Relaxed structures: TiMoTe4

Biaxial strain was applied to TiMoTe4 in the (001) plane. Positive strain is tensile. Indices refer to the conventional cell of the ordered crystal (P21/m). The atoms and the rest of the lattice relaxed, so that the only stress is the imposed one.

TiMoTe4 (P21/m), -3% biaxial strain in the (001) plane, relaxed in PBE+D3(BJ) (GPAW):
{"group": "P2_1/m", "cell": {"a": 6.161, "b": 3.425, "c": 13.96, "beta": 97.93}, "sites": [["Mo", "2e", 0.1855, 0.25, 0.0066], ["Te", "2e", 0.0374, 0.25, 0.3681], ["Te", "2e", 0.1268, 0.75, 0.1485], ["Te", "2e", 0.3942, 0.75, 0.8908], ["Te", "2e", 0.4593, 0.25, 0.6343], ["Ti", "2e", 0.2525, 0.75, 0.4994]]}

TiMoTe4 (P21/m), -1.5% biaxial strain in the (001) plane, relaxed in PBE+D3(BJ) (GPAW):
{"group": "P2_1/m", "cell": {"a": 6.256, "b": 3.478, "c": 13.678, "beta": 97.91}, "sites": [["Mo", "2e", 0.1847, 0.25, 0.0066], ["Te", "2e", 0.0377, 0.25, 0.3682], ["Te", "2e", 0.1263, 0.75, 0.1501], ["Te", "2e", 0.3955, 0.75, 0.8916], ["Te", "2e", 0.4577, 0.25, 0.6353], ["Ti", "2e", 0.2536, 0.75, 0.4993]]}

TiMoTe4 (P21/m), +1.5% biaxial strain in the (001) plane, relaxed in PBE+D3(BJ) (GPAW):
{"group": "P2_1/m", "cell": {"a": 6.447, "b": 3.584, "c": 13.279, "beta": 97.9}, "sites": [["Mo", "2e", 0.185, 0.25, 0.0067], ["Te", "2e", 0.0409, 0.25, 0.3693], ["Te", "2e", 0.1245, 0.75, 0.1511], ["Te", "2e", 0.3974, 0.75, 0.8925], ["Te", "2e", 0.4569, 0.25, 0.636], ["Ti", "2e", 0.2552, 0.75, 0.5002]]}

TiMoTe4 (P21/m), +3% biaxial strain in the (001) plane, relaxed in PBE+D3(BJ) (GPAW):
{"group": "P2_1/m", "cell": {"a": 6.542, "b": 3.637, "c": 13.149, "beta": 98.02}, "sites": [["Mo", "2e", 0.1853, 0.25, 0.0067], ["Te", "2e", 0.0418, 0.25, 0.37], ["Te", "2e", 0.1246, 0.75, 0.1509], ["Te", "2e", 0.3976, 0.75, 0.8929], ["Te", "2e", 0.4568, 0.25, 0.6357], ["Ti", "2e", 0.2557, 0.75, 0.5005]]}

TiMoTe4 (P21/m), +3% biaxial strain in the (001) plane, other dimensions held, relaxed in PBE+D3(BJ) (GPAW):
{"group": "P2_1/m", "cell": {"a": 6.542, "b": 3.637, "c": 13.457, "beta": 98.12}, "sites": [["Mo", "2e", 0.1844, 0.25, 0.0068], ["Te", "2e", 0.0411, 0.25, 0.3715], ["Te", "2e", 0.1247, 0.75, 0.1485], ["Te", "2e", 0.3971, 0.75, 0.8953], ["Te", "2e", 0.4572, 0.25, 0.6327], ["Ti", "2e", 0.2542, 0.75, 0.5001]]}
